Pb4Se3S (Cm)

Pb4Se3S was built from SnS (I4/m) by replacing 75% of the S by Se in an ordered pattern, then replacing Sn by Pb. Relaxed with PBEsol (GPAW) in place of PBEsol (our DFT code), this cell has proportions that differ by 3%, so its geometry is uncertain.

How was it computed?
Our DFT code relaxed the cell in PBEsol, with our DFT code's soft PAW datasets, plane waves to 420 eV, Gaussian smearing of 0.02 eV. That geometry also served for the hybrid HSE06 (our DFT code). A copy was also relaxed with the machine-learned potential PET-OMat-S.

Computing times, on virtual CPUs of a shared AMD EPYC server
Method | k-points | One run
PBEsol (our DFT code) | 7×7×7 | 2.8 min on 1 CPU
r2SCAN (our DFT code) | 7×7×7 | 83 s on 2 CPUs
HSE06 (our DFT code) | 4×4×4 | 1.7 min on 2 CPUs
r2SCANh (VASP) | 4×4×4 | not given
PET-OMat-S | n/a | under 1 s on 1 CPU
One run is the wall time to compute the 8-atom cell from scratch, at fixed geometry with those k-points, plus any analysis of its bands, orbitals and charges, which differs between methods.

Spin-orbit coupling is left out of the properties listed below, though the crystal holds Pb. The formation energy's elemental references include the S8 molecule.

What does the calculation predict?
Property | Method and value
Band gap (eV) | PBEsol gives 0.84, HSE06 gives 1.44
Formation energy (eV/atom) | PBEsol gives −0.331, PET-OMat-S gives −0.410
Volume per atom (Å³) | PBEsol gives 35.63, PET-OMat-S gives 40.39
Bulk modulus (GPa) | PET-OMat-S gives 7

In PBEsol the gap is indirect. In GPAW, PBEsol gives a volume per atom of 34.85 Å³.

What is known of its stability?
The polar vibrations of monochalcogenides of Ge, Sn or Pb are sensitive to the pseudopotential, the basis and, with a narrow gap or none, the k-mesh. Under one functional, two programs can differ on them by tens of cm⁻¹, and even on whether the cell is stable, so a difference between methods needn't come from the functional. At 0 K, PBEsol finds a vibration that is very soft or unstable, though r2SCAN in our DFT code finds no imaginary vibration at the zone centre.

Where are the atoms?
data_Pb4Se3S
_symmetry_space_group_name_H-M 'Cm'
_symmetry_Int_Tables_number 8
_cell_length_a 15.345
_cell_length_b 4.028
_cell_length_c 11.576
_cell_angle_alpha 90
_cell_angle_beta 127.18
_cell_angle_gamma 90
loop_
_atom_site_label
_atom_site_fract_x
_atom_site_fract_y
_atom_site_fract_z
Se1 0.3617 0 0.4767
Se2 0.6427 0 0.5239
Se3 0.8688 0 0.1741
S1 0.1318 0 0.8313
Pb1 0.7559 0 0.8533
Pb2 0.2306 0 0.1367
Pb3 0.8866 0 0.6585
Pb4 0.1217 0 0.3456